Relaxed structures: Ca3In6BiSb2

In Ca3In6BiSb2, every In atom was replaced by Ga, Cd or Pb. Each began in the structure of Ca3In6BiSb2, and the atoms and the lattice relaxed within its symmetry.

Ca3In6BiSb2 (C2/m), relaxed in PBEsol:
{"group": "C2/m", "cell": {"a": 11.889, "b": 6.532, "c": 8.15, "beta": 95.72}, "sites": [["Bi", "2a", 0, 0, 0], ["Ca", "2b", 0, 0.5, 0], ["Ca", "4i", 0.1689, 0, 0.3388], ["In", "4e", 0.25, 0.25, 0], ["In", "8j", 0.0826, 0.2519, 0.6653], ["Sb", "4i", 0.1672, 0.5, 0.3306]]}

Ca3In6BiSb2 (C2/m), relaxed in HISS:
{"group": "C2/m", "cell": {"a": 12.226, "b": 6.547, "c": 8.334, "beta": 97.48}, "sites": [["Bi", "2a", 0, 0, 0], ["Ca", "2b", 0, 0.5, 0], ["Ca", "4i", 0.1692, 0, 0.3389], ["In", "4e", 0.25, 0.25, 0], ["In", "8j", 0.0821, 0.2519, 0.6654], ["Sb", "4i", 0.1676, 0.5, 0.3302]]}

Ca3In6BiSb2 (C2/m), relaxed in HSE06:
{"group": "C2/m", "cell": {"a": 12.192, "b": 6.592, "c": 8.312, "beta": 96.94}, "sites": [["Bi", "2a", 0, 0, 0], ["Ca", "2b", 0, 0.5, 0], ["Ca", "4i", 0.1692, 0, 0.3389], ["In", "4e", 0.25, 0.25, 0], ["In", "8j", 0.0823, 0.2518, 0.6655], ["Sb", "4i", 0.1674, 0.5, 0.3304]]}

Ca3Ga6BiSb2 (C2/m), relaxed in r2SCAN:
{"group": "C2/m", "cell": {"a": 11.176, "b": 6.431, "c": 7.868, "beta": 90.13}, "sites": [["Bi", "2a", 0, 0, 0], ["Ca", "2b", 0, 0.5, 0], ["Ca", "4i", 0.1676, 0, 0.3388], ["Ga", "4e", 0.25, 0.25, 0], ["Ga", "8j", 0.0715, 0.2798, 0.6489], ["Sb", "4i", 0.1739, 0.5, 0.3276]]}

Ca3Ga6BiSb2 (C2/m), relaxed in HISS:
{"group": "C2/m", "cell": {"a": 11.334, "b": 6.447, "c": 7.877, "beta": 91.9}, "sites": [["Bi", "2a", 0, 0, 0], ["Ca", "2b", 0, 0.5, 0], ["Ca", "4i", 0.168, 0, 0.3394], ["Ga", "4e", 0.25, 0.25, 0], ["Ga", "8j", 0.0721, 0.2764, 0.6518], ["Sb", "4i", 0.1696, 0.5, 0.3292]]}

Ca3Ga6BiSb2 (C2/m), relaxed in HSE06:
{"group": "C2/m", "cell": {"a": 11.314, "b": 6.462, "c": 7.86, "beta": 92.24}, "sites": [["Bi", "2a", 0, 0, 0], ["Ca", "2b", 0, 0.5, 0], ["Ca", "4i", 0.1676, 0, 0.3386], ["Ga", "4e", 0.25, 0.25, 0], ["Ga", "8j", 0.0758, 0.2695, 0.6553], ["Sb", "4i", 0.17, 0.5, 0.3295]]}

Ca3Cd6BiSb2 (C2/m), relaxed in r2SCAN:
{"group": "C2/m", "cell": {"a": 11.994, "b": 6.371, "c": 8.094, "beta": 97.28}, "sites": [["Bi", "2a", 0, 0, 0], ["Ca", "2b", 0, 0.5, 0], ["Ca", "4i", 0.1693, 0, 0.3375], ["Cd", "4e", 0.25, 0.25, 0], ["Cd", "8j", 0.0841, 0.2471, 0.6676], ["Sb", "4i", 0.1585, 0.5, 0.3386]]}

Ca3Cd6BiSb2 (C2/m), relaxed in HISS:
{"group": "C2/m", "cell": {"a": 12.07, "b": 6.382, "c": 8.117, "beta": 97.67}, "sites": [["Bi", "2a", 0, 0, 0], ["Ca", "2b", 0, 0.5, 0], ["Ca", "4i", 0.1696, 0, 0.3379], ["Cd", "4e", 0.25, 0.25, 0], ["Cd", "8j", 0.0837, 0.2463, 0.6684], ["Sb", "4i", 0.1564, 0.5, 0.3402]]}

Ca3Cd6BiSb2 (C2/m), relaxed in HSE06:
{"group": "C2/m", "cell": {"a": 12.058, "b": 6.397, "c": 8.128, "beta": 97.41}, "sites": [["Bi", "2a", 0, 0, 0], ["Ca", "2b", 0, 0.5, 0], ["Ca", "4i", 0.1693, 0, 0.3378], ["Cd", "4e", 0.25, 0.25, 0], ["Cd", "8j", 0.0835, 0.248, 0.6674], ["Sb", "4i", 0.1597, 0.5, 0.3373]]}

Ca3Pb6BiSb2 (C2/m), relaxed in r2SCAN:
{"group": "C2/m", "cell": {"a": 12.676, "b": 6.631, "c": 8.566, "beta": 97.47}, "sites": [["Bi", "2a", 0, 0, 0], ["Ca", "2b", 0, 0.5, 0], ["Ca", "4i", 0.1711, 0, 0.3401], ["Pb", "4e", 0.25, 0.25, 0], ["Pb", "8j", 0.0811, 0.2499, 0.6671], ["Sb", "4i", 0.1685, 0.5, 0.3281]]}

Ca3Pb6BiSb2 (C2/m), relaxed in HISS:
{"group": "C2/m", "cell": {"a": 12.692, "b": 6.609, "c": 8.562, "beta": 97.83}, "sites": [["Bi", "2a", 0, 0, 0], ["Ca", "2b", 0, 0.5, 0], ["Ca", "4i", 0.1714, 0, 0.3403], ["Pb", "4e", 0.25, 0.25, 0], ["Pb", "8j", 0.0807, 0.2498, 0.6673], ["Sb", "4i", 0.1684, 0.5, 0.3277]]}

Ca3Pb6BiSb2 (C2/m), relaxed in HSE06:
{"group": "C2/m", "cell": {"a": 12.68, "b": 6.629, "c": 8.561, "beta": 97.48}, "sites": [["Bi", "2a", 0, 0, 0], ["Ca", "2b", 0, 0.5, 0], ["Ca", "4i", 0.1709, 0, 0.34], ["Pb", "4e", 0.25, 0.25, 0], ["Pb", "8j", 0.0812, 0.2499, 0.667], ["Sb", "4i", 0.1682, 0.5, 0.3282]]}

Ca3Pb6BiSb2 (C2/m), held on the lattice of Ca3In6BiSb2, relaxed in PBEsol:
{"group": "C2/m", "cell": {"a": 11.888, "b": 6.532, "c": 8.151, "beta": 95.73}, "sites": [["Bi", "2a", 0, 0, 0], ["Ca", "2b", 0, 0.5, 0], ["Ca", "4i", 0.1688, 0, 0.3379], ["Pb", "4e", 0.25, 0.25, 0], ["Pb", "8j", 0.0833, 0.2508, 0.6657], ["Sb", "4i", 0.1668, 0.5, 0.3311]]}

Ca3Pb6BiSb2 (C2/m), held on the lattice of Ca3In6BiSb2, relaxed in r2SCAN:
{"group": "C2/m", "cell": {"a": 12.127, "b": 6.583, "c": 8.275, "beta": 96.77}, "sites": [["Bi", "2a", 0, 0, 0], ["Ca", "2b", 0, 0.5, 0], ["Ca", "4i", 0.1693, 0, 0.338], ["Pb", "4e", 0.25, 0.25, 0], ["Pb", "8j", 0.0828, 0.2504, 0.6659], ["Sb", "4i", 0.1673, 0.5, 0.3307]]}

Ca3Pb6BiSb2 (C2/m), held on the lattice of Ca3In6BiSb2, relaxed in HISS:
{"group": "C2/m", "cell": {"a": 12.228, "b": 6.546, "c": 8.333, "beta": 97.52}, "sites": [["Bi", "2a", 0, 0, 0], ["Ca", "2b", 0, 0.5, 0], ["Ca", "4i", 0.1698, 0, 0.3382], ["Pb", "4e", 0.25, 0.25, 0], ["Pb", "8j", 0.0823, 0.2502, 0.6662], ["Sb", "4i", 0.1676, 0.5, 0.3301]]}

Ca3Pb6BiSb2 (C2/m), held on the lattice of Ca3In6BiSb2, relaxed in HSE06:
{"group": "C2/m", "cell": {"a": 12.191, "b": 6.593, "c": 8.312, "beta": 96.94}, "sites": [["Bi", "2a", 0, 0, 0], ["Ca", "2b", 0, 0.5, 0], ["Ca", "4i", 0.1695, 0, 0.3381], ["Pb", "4e", 0.25, 0.25, 0], ["Pb", "8j", 0.0826, 0.2503, 0.666], ["Sb", "4i", 0.1674, 0.5, 0.3304]]}
